Crystal record: FePtNi2 (P-3m1)

FePtNi2 was modelled from FeCoNi2 (P-3m1; itself made from Co by substitution) by replacing Co by Pt.

We optimised the atoms and lattice with plane-wave PBE in VASP, keeping the symmetry. For comparison we relaxed it with the machine-learned potential PET-OMat-S and r2SCAN (VASP).

Computing times, on virtual CPUs of a shared server
Method | k-points | One run
PBE (VASP) | 16×16×4 | 2.1 min on 1 CPU
r2SCAN (VASP) | 16×16×4 | 2.5 min on 4 CPUs
PET-OMat-S | n/a | under 1 s on 1 CPU
One run is the wall time to compute the 4-atom cell from scratch, at fixed geometry with those k-points, plus any analysis of its bands, orbitals and charges, which differs between methods.

The plasma energy is the unscreened one, from the bands' slopes on the Fermi surface, which was sampled on a fine grid of its own, and not on the k-mesh. It is not the plasmon's energy, which is shifted by transitions between bands. Among metals that have been measured, Drude fits to optical data mostly come within 10% of such values for simple and noble metals. They are up to about 40% lower for transition metals and their compounds, and lower still for strongly correlated ones. The mean over directions is a root mean square. Spin-orbit coupling can matter with Pt: in tests on metals with 5d elements, it lowered the plasma energy by 5% typically and 17% at most. Bulk FePtNi2 was computed with parallel spins. At its relaxed geometry under PBE, the lower of two antiparallel starts ends within 15 meV per magnetic atom, so the true order is left open.

The crystal is trigonal (P-3m1). Its primitive cell in extended XYZ format, in Å:
4
Lattice="2.6486 0 0 -1.3243 2.2937 0 0 0 8.3201" pbc="T T T"
Fe 0 0 0
Pt 0 0 4.16
Ni 0 1.529 1.953
Ni 1.324 0.765 6.367

Property | PBE | PET-OMat-S | r2SCAN
Formation energy (eV/atom) | −0.017 | −0.027 | n/a
Spin moment per atom (μB) | 1.08 | n/a | 1.17
Volume per atom (Å³) | 12.64 | 12.54 | 12.41
Drude plasma energy (mean over directions), in eV | 6.05 | n/a | n/a

It has no band gap in PBE, and the states at the Fermi level are mainly Ni d and Fe d.

At 0 K, PET-OMat-S finds no imaginary vibration in a supercell of 64 atoms.